Relaxed structures: SrCu2Te2

A uniaxial stress strained SrCu2Te2 along [100]. Positive strain is tensile. Indices refer to the conventional cell of the ordered crystal (I4/mmm). The atoms and the rest of the lattice relaxed, so that the only stress is the imposed one.

SrCu2Te2 (I4/mmm), relaxed in HSE06 (our DFT code):
{"group": "I4/mmm", "cell": {"a": 4.177, "c": 14.18}, "sites": [["Cu", "4d", 0, 0.5, 0.25], ["Sr", "2a", 0, 0, 0], ["Te", "4e", 0, 0, 0.3682]]}

SrCu2Te2 (I4/mmm), relaxed in BLYP (our DFT code):
{"group": "I4/mmm", "cell": {"a": 4.281, "c": 14.54}, "sites": [["Cu", "4d", 0, 0.5, 0.25], ["Sr", "2a", 0, 0, 0], ["Te", "4e", 0, 0, 0.3679]]}

SrCu2Te2 (I4/mmm), relaxed in HSE12s+SOC (our DFT code):
{"group": "I4/mmm", "cell": {"a": 4.19, "c": 14.232}, "sites": [["Cu", "4d", 0, 0.5, 0.25], ["Sr", "2a", 0, 0, 0], ["Te", "4e", 0, 0, 0.3683]]}

SrCu2Te2 (I4/mmm), relaxed in rev-vdW-DF2 (CP2K):
{"group": "I4/mmm", "cell": {"a": 4.163, "c": 14.301}, "sites": [["Cu", "4d", 0, 0.5, 0.25], ["Sr", "2a", 0, 0, 0], ["Te", "4e", 0, 0, 0.3703]]}

SrCu2Te2 (I4/mmm), -2.4% uniaxial strain along [100], relaxed in HSE06 (our DFT code):
{"group": "Immm", "cell": {"a": 4.077, "b": 4.181, "c": 14.288}, "sites": [["Cu", "4j", 0, 0.5, 0.2518], ["Sr", "2a", 0, 0, 0], ["Te", "4i", 0, 0, 0.3688]]}

SrCu2Te2 (I4/mmm), -2.4% uniaxial strain along [100], relaxed in PBEsol (GPAW):
{"group": "Immm", "cell": {"a": 4.007, "b": 4.111, "c": 14.041}, "sites": [["Cu", "4j", 0, 0.5, 0.2519], ["Sr", "2a", 0, 0, 0], ["Te", "4i", 0, 0, 0.3692]]}

SrCu2Te2 (I4/mmm), -2.4% uniaxial strain along [100], relaxed in r2SCAN (our DFT code):
{"group": "Immm", "cell": {"a": 4.057, "b": 4.158, "c": 14.264}, "sites": [["Cu", "4j", 0, 0.5, 0.2517], ["Sr", "2a", 0, 0, 0], ["Te", "4i", 0, 0, 0.3678]]}

SrCu2Te2 (I4/mmm), -2.4% uniaxial strain along [100], relaxed in BLYP (our DFT code):
{"group": "Immm", "cell": {"a": 4.179, "b": 4.28, "c": 14.66}, "sites": [["Cu", "4j", 0, 0.5, 0.2513], ["Sr", "2a", 0, 0, 0], ["Te", "4i", 0, 0, 0.3686]]}

SrCu2Te2 (I4/mmm), -2.4% uniaxial strain along [100], relaxed in HSE12s+SOC (our DFT code):
{"group": "Immm", "cell": {"a": 4.089, "b": 4.194, "c": 14.337}, "sites": [["Cu", "4j", 0, 0.5, 0.2518], ["Sr", "2a", 0, 0, 0], ["Te", "4i", 0, 0, 0.3689]]}

SrCu2Te2 (I4/mmm), -1.2% uniaxial strain along [100], relaxed in HSE06 (our DFT code):
{"group": "Immm", "cell": {"a": 4.127, "b": 4.179, "c": 14.234}, "sites": [["Cu", "4j", 0, 0.5, 0.2509], ["Sr", "2a", 0, 0, 0], ["Te", "4i", 0, 0, 0.3685]]}

SrCu2Te2 (I4/mmm), -1.2% uniaxial strain along [100], relaxed in PBEsol (GPAW):
{"group": "Immm", "cell": {"a": 4.056, "b": 4.108, "c": 13.98}, "sites": [["Cu", "4j", 0, 0.5, 0.251], ["Sr", "2a", 0, 0, 0], ["Te", "4i", 0, 0, 0.3689]]}

SrCu2Te2 (I4/mmm), -1.2% uniaxial strain along [100], relaxed in r2SCAN (our DFT code):
{"group": "Immm", "cell": {"a": 4.106, "b": 4.157, "c": 14.206}, "sites": [["Cu", "4j", 0, 0.5, 0.2508], ["Sr", "2a", 0, 0, 0], ["Te", "4i", 0, 0, 0.3675]]}

SrCu2Te2 (I4/mmm), -1.2% uniaxial strain along [100], relaxed in BLYP (our DFT code):
{"group": "Immm", "cell": {"a": 4.23, "b": 4.281, "c": 14.6}, "sites": [["Cu", "4j", 0, 0.5, 0.2506], ["Sr", "2a", 0, 0, 0], ["Te", "4i", 0, 0, 0.3682]]}

SrCu2Te2 (I4/mmm), -1.2% uniaxial strain along [100], relaxed in HSE12s+SOC (our DFT code):
{"group": "Immm", "cell": {"a": 4.139, "b": 4.192, "c": 14.285}, "sites": [["Cu", "4j", 0, 0.5, 0.2509], ["Sr", "2a", 0, 0, 0], ["Te", "4i", 0, 0, 0.3686]]}

SrCu2Te2 (I4/mmm), -1.2% uniaxial strain along [100], relaxed in rev-vdW-DF2 (CP2K):
{"group": "C2/m", "cell": {"a": 5.847, "b": 14.363, "c": 4.113, "beta": 134.6}, "sites": [["Cu", "4h", 0, 0.2493, 0.5], ["Sr", "2a", 0, 0, 0], ["Te", "4g", 0, 0.3706, 0]]}

SrCu2Te2 (I4/mmm), +1.2% uniaxial strain along [100], relaxed in HSE06 (our DFT code):
{"group": "Immm", "cell": {"a": 4.176, "b": 4.228, "c": 14.124}, "sites": [["Cu", "4j", 0, 0.5, 0.2508], ["Sr", "2a", 0, 0, 0], ["Te", "4i", 0, 0, 0.3679]]}

SrCu2Te2 (I4/mmm), +1.2% uniaxial strain along [100], relaxed in PBEsol (GPAW):
{"group": "Immm", "cell": {"a": 4.104, "b": 4.155, "c": 13.86}, "sites": [["Cu", "4j", 0, 0.5, 0.2509], ["Sr", "2a", 0, 0, 0], ["Te", "4i", 0, 0, 0.3682]]}

SrCu2Te2 (I4/mmm), +1.2% uniaxial strain along [100], relaxed in r2SCAN (our DFT code):
{"group": "Immm", "cell": {"a": 4.156, "b": 4.206, "c": 14.087}, "sites": [["Cu", "4j", 0, 0.5, 0.2508], ["Sr", "2a", 0, 0, 0], ["Te", "4i", 0, 0, 0.3668]]}

SrCu2Te2 (I4/mmm), +1.2% uniaxial strain along [100], relaxed in BLYP (our DFT code):
{"group": "Immm", "cell": {"a": 4.283, "b": 4.333, "c": 14.48}, "sites": [["Cu", "4j", 0, 0.5, 0.2505], ["Sr", "2a", 0, 0, 0], ["Te", "4i", 0, 0, 0.3675]]}

SrCu2Te2 (I4/mmm), +1.2% uniaxial strain along [100], relaxed in HSE12s+SOC (our DFT code):
{"group": "Immm", "cell": {"a": 4.189, "b": 4.24, "c": 14.179}, "sites": [["Cu", "4j", 0, 0.5, 0.2508], ["Sr", "2a", 0, 0, 0], ["Te", "4i", 0, 0, 0.368]]}

SrCu2Te2 (I4/mmm), +2.4% uniaxial strain along [100], relaxed in HSE06 (our DFT code):
{"group": "Immm", "cell": {"a": 4.176, "b": 4.278, "c": 14.068}, "sites": [["Cu", "4j", 0, 0.5, 0.2516], ["Sr", "2a", 0, 0, 0], ["Te", "4i", 0, 0, 0.3676]]}

SrCu2Te2 (I4/mmm), +2.4% uniaxial strain along [100], relaxed in PBEsol (GPAW):
{"group": "Immm", "cell": {"a": 4.103, "b": 4.204, "c": 13.797}, "sites": [["Cu", "4j", 0, 0.5, 0.2517], ["Sr", "2a", 0, 0, 0], ["Te", "4i", 0, 0, 0.3679]]}

SrCu2Te2 (I4/mmm), +2.4% uniaxial strain along [100], relaxed in HSE12s+SOC (our DFT code):
{"group": "Immm", "cell": {"a": 4.189, "b": 4.29, "c": 14.125}, "sites": [["Cu", "4j", 0, 0.5, 0.2515], ["Sr", "2a", 0, 0, 0], ["Te", "4i", 0, 0, 0.3676]]}

SrCu2Te2 (I4/mmm), +2.4% uniaxial strain along [100], other dimensions held, relaxed in HSE06 (our DFT code):
{"group": "Immm", "cell": {"a": 4.178, "b": 4.278, "c": 14.179}, "sites": [["Cu", "4j", 0, 0.5, 0.2515], ["Sr", "2a", 0, 0, 0], ["Te", "4i", 0, 0, 0.3674]]}

SrCu2Te2 (I4/mmm), +2.4% uniaxial strain along [100], other dimensions held, relaxed in BLYP (our DFT code):
{"group": "Immm", "cell": {"a": 4.282, "b": 4.384, "c": 14.54}, "sites": [["Cu", "4j", 0, 0.5, 0.251], ["Sr", "2a", 0, 0, 0], ["Te", "4i", 0, 0, 0.3669]]}

SrCu2Te2 (I4/mmm), +2.4% uniaxial strain along [100], other dimensions held, relaxed in HSE12s+SOC (our DFT code):
{"group": "Immm", "cell": {"a": 4.19, "b": 4.29, "c": 14.232}, "sites": [["Cu", "4j", 0, 0.5, 0.2515], ["Sr", "2a", 0, 0, 0], ["Te", "4i", 0, 0, 0.3675]]}
